CeYPd2Sb4 (P4mm)

CeYPd2Sb4 was built from CePdSb2 (P4/nmm) by making a 1 + 1 superlattice of Ce and Y (001) planes.

Method
VASP relaxed the cell in PBEsol, with PBE PAW potentials (Y_sv, Pd, Sb, Ce), a 500 eV cutoff, Gaussian smearing of 0.1 eV. A copy was also relaxed with the hybrid HSE06 (our DFT code) and the machine-learned potential MACE-MPA-0.

Computing times, on virtual CPUs of a shared AMD EPYC server
Method | k-points | One run
PBEsol (VASP) | 8×8×4 | not given
r2SCAN (VASP) | 8×8×4 | not given
HSE06 (our DFT code) | 8×8×4 | 22 min on 16 CPUs
MACE-MPA-0 | n/a | under 1 s on 1 CPU
One run is the wall time to compute the 8-atom cell from scratch, at fixed geometry with those k-points, plus any analysis of its bands, orbitals and charges, which differs between methods.

HSE06 tends to make a metal's bands too wide and its moments too large, so a GGA is often nearer to measurement. The spins were started parallel, and another order may lie lower.

Structure
The crystal is tetragonal (P4mm). Its primitive cell in JSON:
{"lattice_angstrom": [[4.3725, 0.0, 0.0], [0.0, 4.3725, 0.0], [0.0, 0.0, 9.553]], "species": ["Pd", "Pd", "Sb", "Sb", "Sb", "Sb", "Y", "Ce"], "fractional": [[0.0, 0.0, 0.0026], [0.5, 0.5, 0.0026], [0.0, 0.0, 0.4984], [0.5, 0.5, 0.4984], [0.5, 0.0, 0.8338], [0.0, 0.5, 0.1669], [0.5, 0.0, 0.245], [0.0, 0.5, 0.7525]]}

Stability
At 0 K, MACE-MPA-0 finds no imaginary vibration in a supercell of 32 atoms.

Properties
Formation energy (eV/atom): PBEsol gives −0.841, MACE-MPA-0 gives −0.833
Spin moment per atom (μB): PBEsol gives 0.05, HSE06 gives 0.13
Volume per atom (Å³): PBEsol gives 22.83, MACE-MPA-0 gives 23.88
Bulk modulus (GPa): MACE-MPA-0 gives 74

It has no band gap in PBEsol. It has none in HSE06 either. PBEsol in our DFT code has no result, as its electronic state failed the program's own checks. r2SCAN-L in the program VASP has no result, as it failed a test of convergence.